Relaxed structures: FePd4Au

In FePd4Au, a fraction x of the Fe atoms was replaced by Cr. Every composition used one cell of 12 atoms with 2 of these sites, and the atoms and the lattice relaxed.

FePd4Au (Pmmm), spin-polarized, relaxed in r2SCAN:
{"group": "Pmmm", "cell": {"a": 2.792, "b": 3.829, "c": 8.415}, "sites": [["Au", "1h", 0.5, 0.5, 0.5], ["Fe", "1a", 0, 0, 0], ["Pd", "2q", 0, 0, 0.3229], ["Pd", "2t", 0.5, 0.5, 0.1563]]}

FePd4Au (Pmmm), spin-polarized, relaxed in PBEsol:
{"group": "Pmmm", "cell": {"a": 2.754, "b": 3.826, "c": 8.309}, "sites": [["Au", "1h", 0.5, 0.5, 0.5], ["Fe", "1a", 0, 0, 0], ["Pd", "2q", 0, 0, 0.3232], ["Pd", "2t", 0.5, 0.5, 0.1568]]}

FePd4Au (Pmmm), spin-polarized, relaxed in HISS:
{"group": "Pmmm", "cell": {"a": 2.804, "b": 3.906, "c": 8.411}, "sites": [["Au", "1h", 0.5, 0.5, 0.5], ["Fe", "1a", 0, 0, 0], ["Pd", "2q", 0, 0, 0.3268], ["Pd", "2t", 0.5, 0.5, 0.1591]]}

FePd4Au (Pmmm), spin-polarized, relaxed in HSE06:
{"group": "Pmmm", "cell": {"a": 2.777, "b": 3.899, "c": 8.386}, "sites": [["Au", "1h", 0.5, 0.5, 0.5], ["Fe", "1a", 0, 0, 0], ["Pd", "2q", 0, 0, 0.324], ["Pd", "2t", 0.5, 0.5, 0.1583]]}

CrFePd8Au2 (Fmmm), spin-polarized, not the ground state, relaxed in PBEsol:
{"group": "Fmmm", "cell": {"a": 5.567, "b": 7.604, "c": 16.602}, "sites": [["Au", "8f", 0.25, 0.25, 0.25], ["Cr", "4a", 0, 0, 0], ["Fe", "4b", 0, 0, 0.5], ["Pd", "8i", 0, 0, 0.1614], ["Pd", "8i", 0, 0, 0.3383], ["Pd", "16j", 0.25, 0.25, 0.0786]]}

CrFePd8Au2 (Fmmm), spin-polarized, not the ground state, relaxed in HISS:
{"group": "Fmmm", "cell": {"a": 5.763, "b": 7.585, "c": 17.019}, "sites": [["Au", "8f", 0.25, 0.25, 0.25], ["Cr", "4a", 0, 0, 0], ["Fe", "4b", 0, 0, 0.5], ["Pd", "8i", 0, 0, 0.1651], ["Pd", "8i", 0, 0, 0.3379], ["Pd", "16j", 0.25, 0.25, 0.0796]]}

CrFePd8Au2 (Fmmm), spin-polarized, not the ground state, relaxed in HSE06:
{"group": "Fmmm", "cell": {"a": 5.748, "b": 7.631, "c": 16.847}, "sites": [["Au", "8f", 0.25, 0.25, 0.25], ["Cr", "4a", 0, 0, 0], ["Fe", "4b", 0, 0, 0.5], ["Pd", "8i", 0, 0, 0.1616], ["Pd", "8i", 0, 0, 0.3381], ["Pd", "16j", 0.25, 0.25, 0.0796]]}

CrPd4Au (Pmmm), spin-polarized, relaxed in r2SCAN:
{"group": "Pmmm", "cell": {"a": 2.84, "b": 3.827, "c": 8.431}, "sites": [["Au", "1h", 0.5, 0.5, 0.5], ["Cr", "1a", 0, 0, 0], ["Pd", "2q", 0, 0, 0.3244], ["Pd", "2t", 0.5, 0.5, 0.1591]]}

CrPd4Au (Pmmm), spin-polarized, relaxed in PBEsol:
{"group": "Pmmm", "cell": {"a": 2.791, "b": 3.79, "c": 8.314}, "sites": [["Au", "1h", 0.5, 0.5, 0.5], ["Cr", "1a", 0, 0, 0], ["Pd", "2q", 0, 0, 0.323], ["Pd", "2t", 0.5, 0.5, 0.1573]]}

CrPd4Au (Pmmm), spin-polarized, relaxed in HISS:
{"group": "Pmmm", "cell": {"a": 2.863, "b": 3.843, "c": 8.528}, "sites": [["Au", "1h", 0.5, 0.5, 0.5], ["Cr", "1a", 0, 0, 0], ["Pd", "2q", 0, 0, 0.3297], ["Pd", "2t", 0.5, 0.5, 0.1608]]}

CrPd4Au (Pmmm), spin-polarized, relaxed in HSE06:
{"group": "Pmmm", "cell": {"a": 2.861, "b": 3.848, "c": 8.461}, "sites": [["Au", "1h", 0.5, 0.5, 0.5], ["Cr", "1a", 0, 0, 0], ["Pd", "2q", 0, 0, 0.3281], ["Pd", "2t", 0.5, 0.5, 0.1605]]}
